Relaxed structures: InP

The outermost plane of P on both faces of a (110) film of InP was replaced by N, As or Sb. The film has 8 atoms in its cell. They relaxed, at the in-plane lattice that an earlier step gave it.

A (110) film of InP, about 8 Å thick, relaxed in PBEsol (Quantum ESPRESSO):
8
Lattice="5.8695 0 0 0 4.1504 0 0 0 19.2632" pbc="T T F"
P 4.416 0 6.264
In 3.202 2.075 6.995
In 5.728 0 8.451
P 1.328 2.075 8.664
P 4.263 0 10.599
In 2.793 2.075 10.812
In 0.267 0 12.268
P 1.481 2.075 12.999

A (110) film of InP, about 8 Å thick, with N for the outermost P, relaxed in PBEsol (Quantum ESPRESSO):
8
Lattice="5.8695 0 0 0 4.1504 0 0 0 19.7308" pbc="T T F"
N 4.202 0 7.213
In 3.446 2.075 7.347
In 5.703 0 8.714
P 1.322 2.075 8.769
P 4.257 0 10.962
In 2.769 2.075 11.016
In 0.512 0 12.384
N 1.267 2.075 12.518

A (110) film of InP, about 8 Å thick, with As for the outermost P, relaxed in PBEsol (Quantum ESPRESSO):
8
Lattice="5.8695 0 0 0 4.1504 0 0 0 19.7308" pbc="T T F"
As 4.455 0 6.356
In 3.161 2.075 7.209
In 5.73 0 8.677
P 1.329 2.075 8.918
P 4.263 0 10.813
In 2.795 2.075 11.054
In 0.226 0 12.522
As 1.52 2.075 13.375

A (110) film of InP, about 8 Å thick, with Sb for the outermost P, relaxed in PBEsol (Quantum ESPRESSO):
8
Lattice="5.8695 0 0 0 4.1504 0 0 0 19.7308" pbc="T T F"
Sb 4.515 0 6.107
In 3.081 2.075 7.178
In 5.744 0 8.655
P 1.334 2.075 8.958
P 4.269 0 10.772
In 2.809 2.075 11.076
In 0.146 0 12.553
Sb 1.58 2.075 13.623
